Relaxed structures: Tl3AsSe3

Biaxial strain was applied to Tl3AsSe3 in the (10-10) plane. Positive strain is tensile. The atoms and the rest of the lattice relaxed, so that the only stress is the imposed one.

Tl3AsSe3 (R3m), relaxed in PBE (our DFT code):
{"group": "R3m", "cell": {"a": 10.241, "c": 7.272}, "sites": [["As", "3a", 0, 0, 0.7017], ["Se", "9b", 0.2096, 0.4192, 0.5118], ["Tl", "9b", 0.1997, 0.3994, 0.9506]]}

Tl3AsSe3 (R3m), relaxed in LDA (Quantum ESPRESSO):
{"group": "R3m", "cell": {"a": 9.548, "c": 6.995}, "sites": [["As", "3a", 0, 0, 0.6911], ["Se", "9b", 0.2037, 0.4074, 0.5139], ["Tl", "9b", 0.2076, 0.4152, 0.9521]]}

Tl3AsSe3 (R3m), relaxed in WC (SIESTA):
{"group": "R3m", "cell": {"a": 9.872, "c": 7.071}, "sites": [["As", "3a", 0, 0, 0.6886], ["Se", "9b", 0.2049, 0.4097, 0.5103], ["Tl", "9b", 0.2055, 0.4111, 0.9565]]}

Tl3AsSe3 (R3m), -2% biaxial strain in the (10-10) plane, relaxed in PBE (our DFT code):
{"group": "Cm", "cell": {"a": 7.758, "b": 10.033, "c": 6.477, "beta": 120.69}, "sites": [["As", "2a", 0.304, 0, 0.3019], ["Se", "2a", 0.2545, 0, 0.8995], ["Se", "4b", 0.1077, 0.1904, 0.2931], ["Tl", "2a", 0.3353, 0.5, 0.4198], ["Tl", "4b", 0.1509, 0.3024, 0.8519]]}

Tl3AsSe3 (R3m), -2% biaxial strain in the (10-10) plane, relaxed in WC (SIESTA):
{"group": "Cm", "cell": {"a": 7.46, "b": 9.676, "c": 6.277, "beta": 120.16}, "sites": [["As", "2a", 0.3172, 0, 0.3116], ["Se", "2a", 0.2603, 0, 0.8905], ["Se", "4b", 0.1067, 0.1971, 0.3004], ["Tl", "2a", 0.3257, 0.5, 0.4228], ["Tl", "4b", 0.1472, 0.3114, 0.8426]]}

Tl3AsSe3 (R3m), -1% biaxial strain in the (10-10) plane, relaxed in PBE (our DFT code):
{"group": "Cm", "cell": {"a": 7.698, "b": 10.135, "c": 6.431, "beta": 119.49}, "sites": [["As", "2a", 0.3009, 0, 0.2998], ["Se", "2a", 0.2671, 0, 0.9035], ["Se", "4b", 0.0997, 0.188, 0.2849], ["Tl", "2a", 0.3426, 0.5, 0.4357], ["Tl", "4b", 0.1505, 0.3012, 0.851]]}

Tl3AsSe3 (R3m), -1% biaxial strain in the (10-10) plane, relaxed in WC (SIESTA):
{"group": "Cm", "cell": {"a": 7.428, "b": 9.775, "c": 6.221, "beta": 119.06}, "sites": [["As", "2a", 0.3147, 0, 0.3114], ["Se", "2a", 0.2706, 0, 0.8937], ["Se", "4b", 0.1002, 0.195, 0.2933], ["Tl", "2a", 0.3303, 0.5, 0.4375], ["Tl", "4b", 0.1475, 0.3101, 0.8409]]}

Tl3AsSe3 (R3m), +1% biaxial strain in the (10-10) plane, relaxed in PBE (our DFT code):
{"group": "Cm", "cell": {"a": 7.587, "b": 10.34, "c": 6.348, "beta": 117.09}, "sites": [["As", "2a", 0.2949, 0, 0.2955], ["Se", "2a", 0.2899, 0, 0.9102], ["Se", "4b", 0.086, 0.1832, 0.2722], ["Tl", "2a", 0.3577, 0.5, 0.4635], ["Tl", "4b", 0.1483, 0.2989, 0.8487]]}

Tl3AsSe3 (R3m), +1% biaxial strain in the (10-10) plane, relaxed in WC (SIESTA):
{"group": "Cm", "cell": {"a": 7.368, "b": 9.972, "c": 6.128, "beta": 116.9}, "sites": [["As", "2a", 0.3085, 0, 0.3103], ["Se", "2a", 0.2923, 0, 0.9014], ["Se", "4b", 0.0875, 0.1908, 0.2808], ["Tl", "2a", 0.3429, 0.5, 0.4643], ["Tl", "4b", 0.1461, 0.3069, 0.8367]]}

Tl3AsSe3 (R3m), +2% biaxial strain in the (10-10) plane, relaxed in PBE (our DFT code):
{"group": "Cm", "cell": {"a": 7.544, "b": 10.443, "c": 6.307, "beta": 115.93}, "sites": [["As", "2a", 0.2918, 0, 0.2923], ["Se", "2a", 0.2969, 0, 0.9102], ["Se", "4b", 0.0808, 0.1811, 0.2681], ["Tl", "2a", 0.3638, 0.5, 0.4751], ["Tl", "4b", 0.1484, 0.2985, 0.8486]]}

Tl3AsSe3 (R3m), +2% biaxial strain in the (10-10) plane, relaxed in LDA (Quantum ESPRESSO):
{"group": "Cm", "cell": {"a": 7.148, "b": 9.738, "c": 5.92, "beta": 114.61}, "sites": [["As", "2a", 0.3022, 0, 0.3071], ["Se", "2a", 0.3036, 0, 0.9016], ["Se", "4b", 0.0758, 0.1901, 0.2724], ["Tl", "2a", 0.3548, 0.5, 0.4873], ["Tl", "4b", 0.1494, 0.3074, 0.8351]]}

Tl3AsSe3 (R3m), +2% biaxial strain in the (10-10) plane, relaxed in r2SCAN (our DFT code):
{"group": "Cm", "cell": {"a": 7.467, "b": 10.276, "c": 6.209, "beta": 115.79}, "sites": [["As", "2a", 0.2934, 0, 0.2954], ["Se", "2a", 0.2971, 0, 0.9109], ["Se", "4b", 0.0817, 0.1818, 0.2695], ["Tl", "2a", 0.3609, 0.5, 0.4767], ["Tl", "4b", 0.1481, 0.3011, 0.8445]]}

Tl3AsSe3 (R3m), +2% biaxial strain in the (10-10) plane, relaxed in WC (SIESTA):
{"group": "Cm", "cell": {"a": 7.335, "b": 10.071, "c": 6.09, "beta": 115.8}, "sites": [["As", "2a", 0.3059, 0, 0.3085], ["Se", "2a", 0.2983, 0, 0.9018], ["Se", "4b", 0.0834, 0.1889, 0.2778], ["Tl", "2a", 0.3475, 0.5, 0.4731], ["Tl", "4b", 0.1462, 0.306, 0.836]]}

Tl3AsSe3 (R3m), +2% biaxial strain in the (10-10) plane, other dimensions held, relaxed in PBE (our DFT code):
{"group": "Cm", "cell": {"a": 7.708, "b": 10.443, "c": 6.408, "beta": 117.36}, "sites": [["As", "2a", 0.2904, 0, 0.2919], ["Se", "2a", 0.2817, 0, 0.9078], ["Se", "4b", 0.0871, 0.1825, 0.2725], ["Tl", "2a", 0.3597, 0.5, 0.4583], ["Tl", "4b", 0.1526, 0.2958, 0.854]]}

Tl3AsSe3 (R3m), +2% biaxial strain in the (10-10) plane, other dimensions held, relaxed in WC (SIESTA):
{"group": "Cm", "cell": {"a": 7.457, "b": 10.071, "c": 6.187, "beta": 116.99}, "sites": [["As", "2a", 0.3054, 0, 0.3075], ["Se", "2a", 0.2909, 0, 0.9026], ["Se", "4b", 0.0877, 0.1896, 0.2797], ["Tl", "2a", 0.3458, 0.5, 0.4626], ["Tl", "4b", 0.1467, 0.3049, 0.8394]]}
